Computed properties of TaNbPt (P4/nmm)

TaNbPt was built from TaNbPd (P4/nmm) by replacing Pd by Pt.

Method
Structure relaxed by r2SCAN in the program VASP. Also run on that structure: the hybrid HSE06 (VASP). Relaxed separately: PBEsol (VASP) and the machine-learned potential SevenNet-l3i5.

Computing times, on virtual CPUs of a shared Intel Xeon server
Method | k-points | One run
r2SCAN (VASP) | 12×12×4 | not given
PBEsol (VASP) | 12×12×4 | not given
MS-B86bl (VASP) | 12×12×4 | not given
LAK (VASP) | 12×12×4 | not given
HSE06 (VASP) | 10×10×4 | not given
SevenNet-l3i5 | n/a | under 1 s on 1 CPU
PBEsol+DMFT (w2dynamics) | 12×12×4 | 8.8 min on 8 CPUs
One run is the wall time to compute the 6-atom cell from scratch, at fixed geometry with those k-points, plus any analysis of its bands, orbitals and charges, which differs between methods. HSE06 (VASP) takes its exact exchange from every second k-point along each axis. DMFT's k-points and times are for primitive cells, which can have fewer atoms, and one run covers its bands and all the iterations of its loop.

Optical values are for the mean permittivity over polarisations, from direct transitions, broadened by 0.1 eV or more, and lack excitons, local fields and phonons. They have a k-mesh of their own (22×22×8), which can leave them a few per cent off. Free electrons have Gaussian fillings of 0.2 eV here, and an assumed damping of 0.1 eV. In tests on known metals, the reflectance of orange or red light was typically 5 points off, but up to 30 in coloured ones such as copper and gold. In tests on known crystals, the index and extinction at 193 nm were typically 0.1 off, and at times 0.6. HSE06 tends to make a metal's bands too wide and its moments too large, so a GGA is often nearer to measurement. The density of states is a broadened average over interpolated bands, and can be 20% or more from the value at the Fermi level itself.

Structure
Tetragonal, P4/nmm (No. 129, origin choice 1), with a = 3.351 Å, c = 9.179 Å
Nb 2c (0, 1/2, 0.418)
Pt 2c (0, 1/2, 0.089)
Ta 2c (1/2, 0, 0.231)

Properties
Property | Method and value
Formation energy (eV/atom) | r2SCAN gives −0.469, PBEsol gives −0.428, SevenNet-l3i5 gives −0.386
Volume per atom (Å³) | r2SCAN gives 17.18, PBEsol gives 16.79, SevenNet-l3i5 gives 17.54
Reflectance at 589 nm (%) | r2SCAN gives 51.7, PBEsol gives 54.2
Refractive index at 589 nm | r2SCAN gives 3.62, PBEsol gives 3.64
Extinction coefficient at 193 nm | r2SCAN gives 2.86, PBEsol gives 2.79
Bulk modulus (GPa) | PBEsol gives 228, SevenNet-l3i5 gives 190
Density of states at E_F (states/eV per atom) | r2SCAN gives 0.74, HSE06 gives 0.58, PBEsol gives 0.77
Shear modulus (GPa) | PBEsol gives 75, SevenNet-l3i5 gives 42
Debye temperature from elasticity (K) | PBEsol gives 288, SevenNet-l3i5 gives 219
Highest phonon at Γ (cm⁻¹) | PBEsol gives 252, SevenNet-l3i5 gives 205

It has no band gap in r2SCAN, and the states at the Fermi level are mainly Nb d and Ta d. It has none in HSE06 either. Dynamical mean-field theory (PBEsol+DMFT in w2dynamics; U = 3 eV and J = 0.48 eV on Nb d) describes the paramagnet at 600 K. Such results depend on U and J. The paramagnet is a Fermi liquid. It has a mass enhancement of 1.0 and no large unscreened d moment.

Stability
At 0 K, PBEsol finds no imaginary vibration at the zone centre.